Relaxed structures: Zr2TaNbN4

Biaxial strain was applied to Zr2TaNbN4 in the (11-20) plane. Positive strain is tensile. The atoms and the rest of the lattice relaxed, so that the only stress is the imposed one.

Zr2TaNbN4 (P-6m2), -0.75% biaxial strain in the (11-20) plane, relaxed in PBE (VASP):
{"group": "Amm2", "cell": {"a": 11.073, "b": 3.083, "c": 5.274}, "sites": [["N", "4c", 0.1191, 0, 0.9999], ["N", "4c", 0.3803, 0, 0.9998], ["Nb", "2b", 0.5, 0, 0.6662], ["Ta", "2a", 0, 0, 0.6663], ["Zr", "4c", 0.2504, 0, 0.334]]}

Zr2TaNbN4 (P-6m2), +0.75% biaxial strain in the (11-20) plane, relaxed in PBE (VASP):
{"group": "Amm2", "cell": {"a": 11.24, "b": 3.053, "c": 5.353}, "sites": [["N", "4c", 0.1187, 0, 0.9999], ["N", "4c", 0.3806, 0, 0.9998], ["Nb", "2b", 0.5, 0, 0.333], ["Ta", "2a", 0, 0, 0.3332], ["Zr", "4c", 0.2504, 0, 0.6672]]}

Zr2TaNbN4 (P-6m2), +1.5% biaxial strain in the (11-20) plane, relaxed in PBE (VASP):
{"group": "Amm2", "cell": {"a": 11.324, "b": 3.04, "c": 5.393}, "sites": [["N", "4c", 0.1185, 0, 0.9999], ["N", "4c", 0.3807, 0, 0.9996], ["Nb", "2b", 0.5, 0, 0.3329], ["Ta", "2a", 0, 0, 0.3332], ["Zr", "4c", 0.2504, 0, 0.6675]]}

Zr2TaNbN4 (P-6m2), +1.5% biaxial strain in the (11-20) plane, other dimensions held, relaxed in PBE (VASP):
{"group": "Amm2", "cell": {"a": 11.324, "b": 3.068, "c": 5.393}, "sites": [["N", "4c", 0.1185, 0, 0.9999], ["N", "4c", 0.3807, 0, 0.9998], ["Nb", "2b", 0.5, 0, 0.3332], ["Ta", "2a", 0, 0, 0.3334], ["Zr", "4c", 0.2503, 0, 0.667]]}
